Pb3Si5 (Pmm2)

Pb3Si5 was built from Sn3Si5 (Pmm2; itself made from Si by substitution) by replacing Sn by Pb.

Method
The geometry is from PBEsol (our DFT code, 420 eV cutoff) under symmetry constraints. Values from r2SCAN+SOC (our DFT code), the machine-learned potential PET-OMat-S and PBE (VASP) follow a separate relaxation.

Computing times, on virtual CPUs of a shared Intel Xeon (Granite Rapids) server
Method | k-points | One run
PBEsol (our DFT code) | 10×10×3 | 2.5 min on 1 CPU
PBE (VASP) | 10×10×3 | not given
r2SCAN+SOC (our DFT code) | 10×10×3 | 2.1 min on 12 CPUs
PET-OMat-S | n/a | under 1 s on 1 CPU
One run is the wall time to compute the 8-atom cell from scratch, at fixed geometry with those k-points, plus any analysis of its bands, orbitals and charges, which differs between methods.

The density of states is a broadened average over interpolated bands, and can be 20% or more from the value at the Fermi level itself. PBEsol: This metal's shear constants change too much with the k-mesh or smearing to give.

Structure
{"space_group": "Pmm2 (No. 25)", "abc_angstrom": [3.982, 4.24, 12.584], "angles": [90, 90, 90], "sites": [["Si", "1a", 0, 0, 0.7678], ["Si", "1b", 0, 0.5, 0.4019], ["Si", "1d", 0.5, 0.5, 0.5038], ["Si", "1b", 0, 0.5, 0.8624], ["Si", "1d", 0.5, 0.5, 0.9657], ["Pb", "1c", 0.5, 0, 0.6315], ["Pb", "1c", 0.5, 0, 0.0932], ["Pb", "1a", 0, 0, 0.2737]]}

Properties
Property | PBEsol | r2SCAN+SOC | PET-OMat-S | PBE
Formation energy (eV/atom) | 0.356 | n/a | 0.342 | 0.373
Volume per atom (Å³) | 26.56 | 26.68 | 27.53 | 27.89
Bulk modulus (GPa) | 53 | n/a | 49 | n/a
Density of states at E_F (states/eV per atom) | 0.28 | 0.22 | n/a | 0.32
Highest phonon at Γ (cm⁻¹) | 442 | n/a | 451 | n/a

It has no band gap in PBEsol, and the states at the Fermi level are mainly Pb p and Si p.

Stability
At 0 K, PBEsol finds no imaginary vibration at the zone centre. In PBEsol it is unstable against its elements.